Relaxed structures: Hf2NiCu3Al2

Superlattices of Hf2NiCu3Al2 and Hf2NiCu3Ga2 were built with (0001) interfaces. Each has n planes of Al and then n of Ga, and n was varied. Each stands free: its atoms and lattice relaxed, so the two kinds of layer share one in-plane lattice. The two pure crystals are given unstrained, in the same structure.

Hf2NiCu3Al2 (P3m1), relaxed in PBEsol (GPAW):
{"group": "P3m1", "cell": {"a": 4.15, "c": 7.865}, "sites": [["Al", "1c", "2/3", "1/3", 0.2557], ["Al", "1c", "2/3", "1/3", 0.752], ["Cu", "1a", 0, 0, 0.6569], ["Cu", "1b", "1/3", "2/3", 0.1596], ["Cu", "1b", "1/3", "2/3", 0.8364], ["Hf", "1a", 0, 0, 0.9997], ["Hf", "1b", "1/3", "2/3", 0.4926], ["Ni", "1a", 0, 0, 0.3283]]}

Hf2NiCu3AlGa (P3m1), 1 + 1 superlattice, relaxed in PBEsol (GPAW):
{"group": "P3m1", "cell": {"a": 4.142, "c": 7.877}, "sites": [["Al", "1a", 0, 0, 0.7516], ["Cu", "1b", "1/3", "2/3", 0.6578], ["Cu", "1c", "2/3", "1/3", 0.1567], ["Cu", "1c", "2/3", "1/3", 0.8353], ["Ga", "1a", 0, 0, 0.2573], ["Hf", "1b", "1/3", "2/3", 0.0002], ["Hf", "1c", "2/3", "1/3", 0.4912], ["Ni", "1b", "1/3", "2/3", 0.331]]}

Hf2NiCu3AlGa (P3m1), 2 + 2 superlattice, relaxed in r2SCAN (VASP):
{"group": "P3m1", "cell": {"a": 4.139, "c": 15.809}, "sites": [["Al", "1a", 0, 0, 0.6286], ["Al", "1a", 0, 0, 0.875], ["Cu", "1b", "1/3", "2/3", 0.3275], ["Cu", "1b", "1/3", "2/3", 0.829], ["Cu", "1c", "2/3", "1/3", 0.079], ["Cu", "1c", "2/3", "1/3", 0.4188], ["Cu", "1c", "2/3", "1/3", 0.5802], ["Cu", "1c", "2/3", "1/3", 0.9178], ["Ga", "1a", 0, 0, 0.1276], ["Ga", "1a", 0, 0, 0.3782], ["Hf", "1b", "1/3", "2/3", 0.4995], ["Hf", "1b", "1/3", "2/3", 0.9997], ["Hf", "1c", "2/3", "1/3", 0.2459], ["Hf", "1c", "2/3", "1/3", 0.7461], ["Ni", "1b", "1/3", "2/3", 0.1649], ["Ni", "1b", "1/3", "2/3", 0.6634]]}

Hf2NiCu3AlGa (P3m1), 2 + 2 superlattice, relaxed in PBEsol (GPAW):
{"group": "P3m1", "cell": {"a": 4.141, "c": 15.751}, "sites": [["Al", "1a", 0, 0, 0.6286], ["Al", "1a", 0, 0, 0.875], ["Cu", "1b", "1/3", "2/3", 0.3273], ["Cu", "1b", "1/3", "2/3", 0.8285], ["Cu", "1c", "2/3", "1/3", 0.0788], ["Cu", "1c", "2/3", "1/3", 0.4191], ["Cu", "1c", "2/3", "1/3", 0.5798], ["Cu", "1c", "2/3", "1/3", 0.918], ["Ga", "1a", 0, 0, 0.1285], ["Ga", "1a", 0, 0, 0.3774], ["Hf", "1b", "1/3", "2/3", 0.4994], ["Hf", "1b", "1/3", "2/3", 0.9997], ["Hf", "1c", "2/3", "1/3", 0.2461], ["Hf", "1c", "2/3", "1/3", 0.7461], ["Ni", "1b", "1/3", "2/3", 0.1651], ["Ni", "1b", "1/3", "2/3", 0.6637]]}

Hf2NiCu3AlGa (P3m1), 3 + 3 superlattice, relaxed in r2SCAN (VASP):
{"group": "P3m1", "cell": {"a": 4.14, "c": 23.712}, "sites": [["Al", "1a", 0, 0, 0.5846], ["Al", "1a", 0, 0, 0.7516], ["Al", "1a", 0, 0, 0.9168], ["Cu", "1b", "1/3", "2/3", 0.2185], ["Cu", "1b", "1/3", "2/3", 0.5526], ["Cu", "1b", "1/3", "2/3", 0.886], ["Cu", "1c", "2/3", "1/3", 0.0527], ["Cu", "1c", "2/3", "1/3", 0.2793], ["Cu", "1c", "2/3", "1/3", 0.3861], ["Cu", "1c", "2/3", "1/3", 0.6116], ["Cu", "1c", "2/3", "1/3", 0.7199], ["Cu", "1c", "2/3", "1/3", 0.9451], ["Ga", "1a", 0, 0, 0.0852], ["Ga", "1a", 0, 0, 0.2518], ["Ga", "1a", 0, 0, 0.4197], ["Hf", "1b", "1/3", "2/3", 0.333], ["Hf", "1b", "1/3", "2/3", 0.6666], ["Hf", "1b", "1/3", "2/3", 0.9998], ["Hf", "1c", "2/3", "1/3", 0.1639], ["Hf", "1c", "2/3", "1/3", 0.4972], ["Hf", "1c", "2/3", "1/3", 0.8305], ["Ni", "1b", "1/3", "2/3", 0.1099], ["Ni", "1b", "1/3", "2/3", 0.4429], ["Ni", "1b", "1/3", "2/3", 0.7758]]}

Hf2NiCu3AlGa (P3m1), 3 + 3 superlattice, relaxed in PBEsol (GPAW):
{"group": "P3m1", "cell": {"a": 4.141, "c": 23.629}, "sites": [["Al", "1a", 0, 0, 0.5843], ["Al", "1a", 0, 0, 0.7517], ["Al", "1a", 0, 0, 0.9168], ["Cu", "1b", "1/3", "2/3", 0.2183], ["Cu", "1b", "1/3", "2/3", 0.5524], ["Cu", "1b", "1/3", "2/3", 0.8857], ["Cu", "1c", "2/3", "1/3", 0.0525], ["Cu", "1c", "2/3", "1/3", 0.2794], ["Cu", "1c", "2/3", "1/3", 0.3859], ["Cu", "1c", "2/3", "1/3", 0.6118], ["Cu", "1c", "2/3", "1/3", 0.7197], ["Cu", "1c", "2/3", "1/3", 0.9453], ["Ga", "1a", 0, 0, 0.0856], ["Ga", "1a", 0, 0, 0.2513], ["Ga", "1a", 0, 0, 0.4199], ["Hf", "1b", "1/3", "2/3", 0.333], ["Hf", "1b", "1/3", "2/3", 0.6666], ["Hf", "1b", "1/3", "2/3", 0.9998], ["Hf", "1c", "2/3", "1/3", 0.164], ["Hf", "1c", "2/3", "1/3", 0.4973], ["Hf", "1c", "2/3", "1/3", 0.8306], ["Ni", "1b", "1/3", "2/3", 0.1101], ["Ni", "1b", "1/3", "2/3", 0.4432], ["Ni", "1b", "1/3", "2/3", 0.7761]]}

Hf2NiCu3Ga2 (P3m1), relaxed in PBEsol (GPAW):
{"group": "P3m1", "cell": {"a": 4.132, "c": 7.89}, "sites": [["Cu", "1a", 0, 0, 0.6539], ["Cu", "1b", "1/3", "2/3", 0.1579], ["Cu", "1b", "1/3", "2/3", 0.8385], ["Ga", "1c", "2/3", "1/3", 0.2583], ["Ga", "1c", "2/3", "1/3", 0.7528], ["Hf", "1a", 0, 0, 0.9983], ["Hf", "1b", "1/3", "2/3", 0.4923], ["Ni", "1a", 0, 0, 0.3292]]}
